Relaxed structures: C6H2B2Cl2O4

Hydrostatic pressure was applied to C6H2B2Cl2O4. The atoms and the lattice relaxed at each pressure.

C6H2B2Cl2O4 (P-1), relaxed in HSE06+D3 (VASP):
{"group": "P-1", "cell": {"a": 4.496, "b": 6.798, "c": 7.662, "alpha": 105.94, "beta": 105.39, "gamma": 90.62}, "sites": [["B", "2i", 0.4615, 0.7009, 0.7525], ["C", "2i", 0.1248, 0.3303, 0.0339], ["C", "2i", 0.1431, 0.7045, 0.1137], ["C", "2i", 0.261, 0.5257, 0.1427], ["Cl", "2i", 0.1797, 0.8096, 0.6164], ["H", "2i", 0.2488, 0.8561, 0.1972], ["O", "2i", 0.2995, 0.1866, 0.0982], ["O", "2i", 0.4782, 0.4926, 0.7222]]}

C6H2B2Cl2O4 (P-1), relaxed in rVV10 (our DFT code):
{"group": "P-1", "cell": {"a": 4.37, "b": 6.725, "c": 7.453, "alpha": 106.91, "beta": 103.76, "gamma": 91.84}, "sites": [["B", "2i", 0.4574, 0.7054, 0.752], ["C", "2i", 0.1229, 0.326, 0.0301], ["C", "2i", 0.1494, 0.71, 0.122], ["C", "2i", 0.2649, 0.5266, 0.1467], ["Cl", "2i", 0.1736, 0.8165, 0.6141], ["H", "2i", 0.2598, 0.8651, 0.2118], ["O", "2i", 0.298, 0.1777, 0.0917], ["O", "2i", 0.4695, 0.491, 0.7144]]}

C6H2B2Cl2O4 (P-1), relaxed in vdW-DF2 (VASP):
{"group": "P-1", "cell": {"a": 4.474, "b": 6.8, "c": 7.639, "alpha": 107.27, "beta": 105.26, "gamma": 90.75}, "sites": [["B", "2i", 0.4591, 0.7052, 0.75], ["C", "2i", 0.1221, 0.3276, 0.0314], ["C", "2i", 0.148, 0.7079, 0.1198], ["C", "2i", 0.2627, 0.526, 0.1456], ["Cl", "2i", 0.1745, 0.8157, 0.6134], ["H", "2i", 0.2567, 0.8606, 0.2075], ["O", "2i", 0.2977, 0.1793, 0.0953], ["O", "2i", 0.471, 0.4925, 0.7148]]}

C6H2B2Cl2O4 (P-1), relaxed in r2SCAN+D3(BJ)-ATM (our DFT code):
{"group": "P-1", "cell": {"a": 4.389, "b": 6.765, "c": 7.499, "alpha": 106.07, "beta": 103.47, "gamma": 91.73}, "sites": [["B", "2i", 0.4624, 0.7022, 0.7549], ["C", "2i", 0.1237, 0.3288, 0.0314], ["C", "2i", 0.1453, 0.7064, 0.1174], ["C", "2i", 0.2616, 0.5259, 0.1437], ["Cl", "2i", 0.1811, 0.8115, 0.6181], ["H", "2i", 0.2524, 0.8588, 0.2037], ["O", "2i", 0.2979, 0.1836, 0.0933], ["O", "2i", 0.4771, 0.4921, 0.7205]]}

C6H2B2Cl2O4 (P-1), relaxed in LDA (CP2K):
{"group": "P-1", "cell": {"a": 4.28, "b": 6.596, "c": 7.192, "alpha": 107.17, "beta": 102.14, "gamma": 92.5}, "sites": [["B", "2i", 0.4499, 0.7008, 0.7531], ["C", "2i", 0.125, 0.3257, 0.0308], ["C", "2i", 0.1517, 0.7138, 0.1194], ["C", "2i", 0.2692, 0.5301, 0.1453], ["Cl", "2i", 0.1669, 0.8093, 0.6128], ["H", "2i", 0.2649, 0.8741, 0.2074], ["O", "2i", 0.3016, 0.1792, 0.0923], ["O", "2i", 0.4644, 0.4849, 0.7175]]}

C6H2B2Cl2O4 (P-1), at 2 GPa, relaxed in HSE06+D3 (VASP):
{"group": "P-1", "cell": {"a": 4.235, "b": 6.597, "c": 7.277, "alpha": 107.0, "beta": 103.26, "gamma": 92.75}, "sites": [["B", "2i", 0.4534, 0.7083, 0.7521], ["C", "2i", 0.1222, 0.3236, 0.0279], ["C", "2i", 0.1543, 0.7121, 0.1264], ["C", "2i", 0.2688, 0.5265, 0.1489], ["Cl", "2i", 0.1721, 0.821, 0.613], ["H", "2i", 0.2697, 0.8689, 0.2195], ["O", "2i", 0.2978, 0.1747, 0.088], ["O", "2i", 0.4638, 0.492, 0.7118]]}

C6H2B2Cl2O4 (P-1), at 2 GPa, relaxed in rVV10 (our DFT code):
{"group": "P-1", "cell": {"a": 4.179, "b": 6.558, "c": 7.204, "alpha": 107.67, "beta": 102.05, "gamma": 93.54}, "sites": [["B", "2i", 0.4524, 0.7105, 0.7522], ["C", "2i", 0.1214, 0.3206, 0.0255], ["C", "2i", 0.1556, 0.7165, 0.1318], ["C", "2i", 0.2691, 0.5277, 0.1513], ["Cl", "2i", 0.1693, 0.8241, 0.612], ["H", "2i", 0.2719, 0.8759, 0.2294], ["O", "2i", 0.2976, 0.1684, 0.0836], ["O", "2i", 0.4613, 0.4896, 0.7067]]}

C6H2B2Cl2O4 (P-1), at 2 GPa, relaxed in vdW-DF2 (VASP):
{"group": "P-1", "cell": {"a": 4.249, "b": 6.626, "c": 7.378, "alpha": 107.76, "beta": 103.23, "gamma": 92.86}, "sites": [["B", "2i", 0.455, 0.7103, 0.7502], ["C", "2i", 0.1211, 0.3223, 0.0261], ["C", "2i", 0.1527, 0.7143, 0.1308], ["C", "2i", 0.266, 0.5271, 0.1507], ["Cl", "2i", 0.1712, 0.8234, 0.6118], ["H", "2i", 0.2659, 0.871, 0.2269], ["O", "2i", 0.2978, 0.1701, 0.0862], ["O", "2i", 0.4642, 0.4911, 0.7064]]}

C6H2B2Cl2O4 (P-1), at 2 GPa, relaxed in r2SCAN+D3(BJ)-ATM (our DFT code):
{"group": "P-1", "cell": {"a": 4.18, "b": 6.546, "c": 7.196, "alpha": 107.24, "beta": 101.69, "gamma": 93.56}, "sites": [["B", "2i", 0.4557, 0.7086, 0.7546], ["C", "2i", 0.1221, 0.3219, 0.0259], ["C", "2i", 0.1526, 0.715, 0.1294], ["C", "2i", 0.2668, 0.5275, 0.1495], ["Cl", "2i", 0.1744, 0.8208, 0.615], ["H", "2i", 0.2666, 0.8732, 0.2248], ["O", "2i", 0.2978, 0.1716, 0.0839], ["O", "2i", 0.4669, 0.49, 0.7109]]}

C6H2B2Cl2O4 (P-1), at 2 GPa, relaxed in LDA (CP2K):
{"group": "P-1", "cell": {"a": 4.118, "b": 6.445, "c": 6.979, "alpha": 108.24, "beta": 100.68, "gamma": 94.13}, "sites": [["B", "2i", 0.4468, 0.7072, 0.7554], ["C", "2i", 0.1218, 0.3197, 0.025], ["C", "2i", 0.1597, 0.7203, 0.1303], ["C", "2i", 0.2734, 0.5306, 0.1496], ["Cl", "2i", 0.1665, 0.8184, 0.6126], ["H", "2i", 0.2807, 0.8847, 0.2274], ["O", "2i", 0.2979, 0.1688, 0.0819], ["O", "2i", 0.4566, 0.4844, 0.7105]]}

C6H2B2Cl2O4 (P-1), at 4 GPa, relaxed in HSE06+D3 (VASP):
{"group": "P-1", "cell": {"a": 4.115, "b": 6.47, "c": 7.087, "alpha": 107.3, "beta": 101.81, "gamma": 94.0}, "sites": [["B", "2i", 0.449, 0.7104, 0.752], ["C", "2i", 0.1223, 0.3202, 0.0255], ["C", "2i", 0.1565, 0.717, 0.132], ["C", "2i", 0.271, 0.528, 0.1518], ["Cl", "2i", 0.1687, 0.8247, 0.6111], ["H", "2i", 0.2741, 0.877, 0.2296], ["O", "2i", 0.2997, 0.1691, 0.0834], ["O", "2i", 0.4593, 0.4895, 0.707]]}

C6H2B2Cl2O4 (P-1), at 4 GPa, relaxed in rVV10 (our DFT code):
{"group": "P-1", "cell": {"a": 4.084, "b": 6.46, "c": 7.051, "alpha": 108.1, "beta": 100.96, "gamma": 94.39}, "sites": [["B", "2i", 0.4487, 0.7123, 0.752], ["C", "2i", 0.1206, 0.3177, 0.0238], ["C", "2i", 0.1593, 0.7205, 0.1358], ["C", "2i", 0.2716, 0.5288, 0.1532], ["Cl", "2i", 0.1664, 0.8271, 0.6103], ["H", "2i", 0.2795, 0.8824, 0.2363], ["O", "2i", 0.2977, 0.1636, 0.0804], ["O", "2i", 0.4561, 0.4876, 0.7034]]}

C6H2B2Cl2O4 (P-1), at 4 GPa, relaxed in vdW-DF2 (VASP):
{"group": "P-1", "cell": {"a": 4.134, "b": 6.523, "c": 7.224, "alpha": 108.02, "beta": 101.98, "gamma": 93.95}, "sites": [["B", "2i", 0.4518, 0.7124, 0.7502], ["C", "2i", 0.1208, 0.3195, 0.0239], ["C", "2i", 0.1551, 0.7181, 0.1356], ["C", "2i", 0.2678, 0.5281, 0.153], ["Cl", "2i", 0.1685, 0.8266, 0.6105], ["H", "2i", 0.2707, 0.8773, 0.2355], ["O", "2i", 0.2988, 0.1654, 0.0823], ["O", "2i", 0.4602, 0.4895, 0.7026]]}

C6H2B2Cl2O4 (P-1), at 4 GPa, relaxed in r2SCAN+D3(BJ)-ATM (our DFT code):
{"group": "P-1", "cell": {"a": 4.08, "b": 6.436, "c": 7.033, "alpha": 107.72, "beta": 100.63, "gamma": 94.49}, "sites": [["B", "2i", 0.4512, 0.7107, 0.7543], ["C", "2i", 0.1214, 0.3186, 0.024], ["C", "2i", 0.1565, 0.7195, 0.134], ["C", "2i", 0.2696, 0.5287, 0.1518], ["Cl", "2i", 0.1702, 0.8239, 0.6128], ["H", "2i", 0.2744, 0.8807, 0.233], ["O", "2i", 0.2983, 0.1661, 0.0804], ["O", "2i", 0.4611, 0.4878, 0.707]]}

C6H2B2Cl2O4 (P-1), at 4 GPa, relaxed in LDA (CP2K):
{"group": "P-1", "cell": {"a": 4.027, "b": 6.351, "c": 6.844, "alpha": 108.44, "beta": 99.64, "gamma": 95.05}, "sites": [["B", "2i", 0.4434, 0.7095, 0.7553], ["C", "2i", 0.1212, 0.3168, 0.0232], ["C", "2i", 0.162, 0.7238, 0.1348], ["C", "2i", 0.275, 0.5313, 0.152], ["Cl", "2i", 0.1639, 0.822, 0.6108], ["H", "2i", 0.2858, 0.8905, 0.2355], ["O", "2i", 0.2986, 0.164, 0.0785], ["O", "2i", 0.4532, 0.4832, 0.7065]]}

C6H2B2Cl2O4 (P-1), at 6 GPa, relaxed in HSE06+D3 (VASP):
{"group": "P-1", "cell": {"a": 4.032, "b": 6.384, "c": 6.955, "alpha": 107.6, "beta": 100.8, "gamma": 94.79}, "sites": [["B", "2i", 0.4455, 0.7122, 0.7521], ["C", "2i", 0.1217, 0.3177, 0.0239], ["C", "2i", 0.1593, 0.7203, 0.1355], ["C", "2i", 0.2728, 0.5288, 0.1535], ["Cl", "2i", 0.1656, 0.8273, 0.6099], ["H", "2i", 0.2796, 0.8825, 0.236], ["O", "2i", 0.3002, 0.1649, 0.0805], ["O", "2i", 0.4552, 0.4881, 0.7041]]}

C6H2B2Cl2O4 (P-1), at 6 GPa, relaxed in rVV10 (our DFT code):
{"group": "P-1", "cell": {"a": 4.016, "b": 6.383, "c": 6.948, "alpha": 108.26, "beta": 100.1, "gamma": 95.18}, "sites": [["B", "2i", 0.446, 0.7131, 0.752], ["C", "2i", 0.1206, 0.3158, 0.0224], ["C", "2i", 0.1604, 0.7235, 0.139], ["C", "2i", 0.2726, 0.5299, 0.1549], ["Cl", "2i", 0.1639, 0.8283, 0.6092], ["H", "2i", 0.2821, 0.8874, 0.2421], ["O", "2i", 0.2988, 0.1605, 0.0779], ["O", "2i", 0.4536, 0.4857, 0.7008]]}

C6H2B2Cl2O4 (P-1), at 6 GPa, relaxed in r2SCAN+D3(BJ) (our DFT code):
{"group": "P-1", "cell": {"a": 4.005, "b": 6.344, "c": 6.911, "alpha": 108.0, "beta": 99.64, "gamma": 95.36}, "sites": [["B", "2i", 0.4482, 0.7117, 0.7543], ["C", "2i", 0.1211, 0.316, 0.0224], ["C", "2i", 0.1581, 0.7235, 0.1378], ["C", "2i", 0.2708, 0.5301, 0.1539], ["Cl", "2i", 0.1677, 0.8255, 0.6116], ["H", "2i", 0.2778, 0.8871, 0.2399], ["O", "2i", 0.2992, 0.1622, 0.0773], ["O", "2i", 0.4583, 0.4854, 0.7037]]}

C6H2B2Cl2O4 (P-1), at 6 GPa, relaxed in vdW-DF2 (VASP):
{"group": "P-1", "cell": {"a": 4.06, "b": 6.439, "c": 7.108, "alpha": 108.11, "beta": 101.0, "gamma": 94.84}, "sites": [["B", "2i", 0.4493, 0.7132, 0.7501], ["C", "2i", 0.1209, 0.3175, 0.0225], ["C", "2i", 0.1557, 0.7212, 0.1389], ["C", "2i", 0.2687, 0.5292, 0.1547], ["Cl", "2i", 0.1663, 0.8279, 0.6095], ["H", "2i", 0.2724, 0.8824, 0.2414], ["O", "2i", 0.3001, 0.1622, 0.0797], ["O", "2i", 0.458, 0.4875, 0.6998]]}

C6H2B2Cl2O4 (P-1), at 6 GPa, relaxed in r2SCAN+D3(BJ)-ATM (our DFT code):
{"group": "P-1", "cell": {"a": 4.012, "b": 6.351, "c": 6.919, "alpha": 107.98, "beta": 99.73, "gamma": 95.28}, "sites": [["B", "2i", 0.4482, 0.7116, 0.7544], ["C", "2i", 0.1213, 0.3163, 0.0225], ["C", "2i", 0.1579, 0.723, 0.1373], ["C", "2i", 0.2707, 0.5299, 0.1536], ["Cl", "2i", 0.1675, 0.8253, 0.6116], ["H", "2i", 0.2776, 0.8864, 0.2392], ["O", "2i", 0.2993, 0.1625, 0.0776], ["O", "2i", 0.4582, 0.4856, 0.7041]]}

C6H2B2Cl2O4 (P-1), at 6 GPa, relaxed in LDA (CP2K):
{"group": "P-1", "cell": {"a": 3.961, "b": 6.279, "c": 6.748, "alpha": 108.58, "beta": 98.82, "gamma": 95.78}, "sites": [["B", "2i", 0.4406, 0.7111, 0.7558], ["C", "2i", 0.1207, 0.3146, 0.0218], ["C", "2i", 0.1637, 0.7266, 0.1381], ["C", "2i", 0.2761, 0.532, 0.1535], ["Cl", "2i", 0.162, 0.8241, 0.6096], ["H", "2i", 0.2894, 0.8949, 0.2417], ["O", "2i", 0.2991, 0.1604, 0.0756], ["O", "2i", 0.4506, 0.4821, 0.704]]}
